Relaxed structures: BaYAgSSe2

In BaYAgSSe2, a fraction x of the Se atoms was replaced by Te. Every composition used one cell of 12 atoms with 4 of these sites, and the atoms and the lattice relaxed.

BaYAgSSe2 (Cmcm), relaxed in PBEsol:
{"group": "Cmcm", "cell": {"a": 4.17, "b": 13.812, "c": 10.337}, "sites": [["Ag", "4c", 0, 0.472, 0.75], ["Ba", "4c", 0, 0.259, 0.25], ["S", "4c", 0, 0.0738, 0.75], ["Se", "8f", 0, 0.3599, 0.5495], ["Y", "4a", 0, 0, 0]]}

Ba2Y2Ag2S2TeSe3 (Cm), relaxed in r2SCAN:
{"group": "Cm", "cell": {"a": 14.253, "b": 4.287, "c": 10.586, "beta": 90.13}, "sites": [["Ag", "2a", 0.0264, 0.5, 0.2493], ["Ag", "2a", 0.4738, 0, 0.7498], ["Ba", "2a", 0.2366, 0.5, 0.7368], ["Ba", "2a", 0.2606, 0, 0.2601], ["S", "2a", 0.0726, 0, 0.7486], ["S", "2a", 0.4289, 0.5, 0.2519], ["Se", "2a", 0.1356, 0.5, 0.4499], ["Se", "2a", 0.1382, 0.5, 0.0537], ["Se", "2a", 0.3654, 0, 0.5478], ["Te", "2a", 0.3541, 0, 0.951], ["Y", "2a", 0.0078, 0, 0.0021], ["Y", "2a", 0.4998, 0.5, 0.499]]}

BaYAgSTeSe (Cmc21), relaxed in r2SCAN:
{"group": "Cmc2_1", "cell": {"a": 4.337, "b": 14.46, "c": 10.672}, "sites": [["Ag", "4a", 0, 0.475, 0.7477], ["Ba", "4a", 0, 0.2657, 0.25], ["S", "4a", 0, 0.0704, 0.7506], ["Se", "4a", 0, 0.3643, 0.5511], ["Te", "4a", 0, 0.3574, 0.95], ["Y", "4a", 0, 0.0085, 0.0006]]}

Ba2Y2Ag2S2Te3Se (Cm), relaxed in r2SCAN:
{"group": "Cm", "cell": {"a": 14.68, "b": 4.383, "c": 10.717, "beta": 90.06}, "sites": [["Ag", "2a", 0.0236, 0.5, 0.7489], ["Ag", "2a", 0.478, 0, 0.2479], ["Ba", "2a", 0.2296, 0.5, 0.2593], ["Ba", "2a", 0.266, 0, 0.7426], ["S", "2a", 0.0704, 0, 0.252], ["S", "2a", 0.4315, 0.5, 0.7488], ["Se", "2a", 0.1337, 0.5, 0.5518], ["Te", "2a", 0.1435, 0.5, 0.9471], ["Te", "2a", 0.3561, 0, 0.0518], ["Te", "2a", 0.3605, 0, 0.4498], ["Y", "2a", 0.008, 0, 0.5019], ["Y", "2a", 0.4991, 0.5, 0.9981]]}

BaYAgSTe2 (Cmcm), relaxed in r2SCAN:
{"group": "Cmcm", "cell": {"a": 4.43, "b": 14.872, "c": 10.783}, "sites": [["Ag", "4c", 0, 0.479, 0.75], ["Ba", "4c", 0, 0.271, 0.25], ["S", "4c", 0, 0.0684, 0.75], ["Te", "8f", 0, 0.3588, 0.5528], ["Y", "4a", 0, 0, 0]]}
